Computed properties of ScNbGe (P4/nmm)

The starting structure is a calculated one from the Open Quantum Materials Database.

r2SCAN: meta-GGA DFT (our DFT code), gave the structure
HSE06: hybrid DFT (our DFT code), relaxed for itself

Computing times, on virtual CPUs of a shared AMD EPYC server
Method | k-points | One run
r2SCAN (our DFT code) | 10×10×5 | 32 s on 1 CPU
r2SCAN+D3(BJ) (our DFT code) | 10×10×5 | 19 s on 1 CPU
OFR2 (VASP) | 10×10×5 | not given
HSE06 (our DFT code) | 8×8×4 | 52 s on 4 CPUs
PBEsol+DMFT (w2dynamics) | 10×10×6 | not given
One run is the wall time to compute the 6-atom cell from scratch, at fixed geometry with those k-points, plus any analysis of its bands, orbitals and charges, which differs between methods. DMFT's k-points and times are for primitive cells, which can have fewer atoms, and one run covers its bands and all the iterations of its loop.

The plasma energy is the unscreened one, from the bands' slopes on the Fermi surface, which was sampled on a fine grid of its own, and not on the k-mesh. It is not the plasmon's energy, which is shifted by transitions between bands. Among metals that have been measured, Drude fits to optical data mostly come within 10% of such values for simple and noble metals. They are up to about 40% lower for transition metals and their compounds, and lower still for strongly correlated ones. The mean over directions is a root mean square. The product ρλ of resistivity and mean free path follows from the Fermi surface alone, which was sampled on a fine grid of its own, and not on the k-mesh. It assumes one mean free path λ for all electrons, and gives neither ρ nor λ by itself. The smaller it is, the less resistivity a thin film's or wire's surfaces add. As a guide to real films it is rough: among metals that have been measured, fits to resistivity against thickness match it for some, and are larger for most, at times tenfold. The mean over directions is a harmonic one. HSE06 tends to make a metal's bands too wide and its moments too large, so a GGA is often nearer to measurement.

{"space_group": "P4/nmm (No. 129, origin choice 1)", "abc_angstrom": [3.921, 3.921, 7.413], "angles": [90, 90, 90], "sites": [["Sc", "2c", 0.5, 0, 0.3507], ["Ge", "2c", 0, 0.5, 0.2659], ["Nb", "2a", 0, 0, 0]]}

Property | Method and value
Formation energy (eV/atom) | r2SCAN gives −0.725, HSE06 gives −0.751
Volume per atom (Å³) | r2SCAN gives 19.00, HSE06 gives 18.93
Drude plasma energy (mean over directions), in eV | r2SCAN gives 3.52
Resistivity times mean free path, ρλ (mean over directions), in 10⁻¹⁶ Ω m² | r2SCAN gives 11.8

It has no band gap in r2SCAN, and the states at the Fermi level are mainly Sc d and Nb d. It has none in HSE06 either. Dynamical mean-field theory (PBEsol+DMFT in w2dynamics; U = 3 eV and J = 0.48 eV on Nb d) describes the paramagnet at 600 K. Such results depend on U and J. The paramagnet is a Fermi liquid. It has a mass enhancement of 1.0 and no large unscreened d moment.

At 0 K, PBEsol in our DFT code finds it unstable against strain.